Crystal record: Hf2TaNbTe8 (C2/m)

This crystal was built from HfTaTe4 (P2/m; itself made from HfSe2 by substitution) by replacing 50% of the Ta by Nb in an ordered pattern.

Method
Structure relaxed by r2SCAN+D3(BJ) in the program VASP. Also run on that structure: LDA (GPAW). Relaxed separately: rev-vdW-DF2 (VASP).

Computing times, on virtual CPUs of a shared Intel Xeon server
Method | k-points | One run
r2SCAN+D3(BJ) (VASP) | 5×5×5 | not given
r2SCAN+D3(BJ) (GPAW) | 5×5×5 | 3.8 min on 8 CPUs
rev-vdW-DF2 (VASP) | 5×5×5 | not given
LDA (GPAW) | 5×5×5 | 4.2 min on 4 CPUs
MS2 (VASP) | 5×5×5 | not given
One run is the wall time to compute the 12-atom cell from scratch, at fixed geometry with those k-points, plus any analysis of its bands, orbitals and charges, which differs between methods.

The density of states is a broadened average over interpolated bands, and can be 20% or more from the value at the Fermi level itself.

Structure
The crystal is monoclinic (C2/m). Its primitive cell in fractional coordinates:
a, b, c = 7.621, 7.63, 7.77 Å; α, β, γ = 104.16°, 119.37°, 60.04°
Te 0.0314 0.1725 0.7354
Te 0.532 0.1708 0.7348
Te 0.963 0.3378 0.2616
Te 0.4608 0.3378 0.2616
Te 0.037 0.6622 0.7384
Te 0.5392 0.6622 0.7384
Te 0.468 0.8292 0.2652
Te 0.9686 0.8275 0.2646
Hf 0 0 0
Hf 0.5 0 0
Nb 0.5 0.5 0
Ta 0 0.5 0

Properties
Property | r2SCAN+D3(BJ) | rev-vdW-DF2 | LDA
Formation energy (eV/atom) | −0.687 | −0.573 | n/a
Volume per atom (Å³) | 28.43 | 27.88 | n/a
Density of states within 0.4 eV of E_F (states/eV per atom) | 0.49 | 0.53 | 0.54

It has no band gap in r2SCAN+D3(BJ), and the states at the Fermi level are mainly Nb d, Ta d and Te p.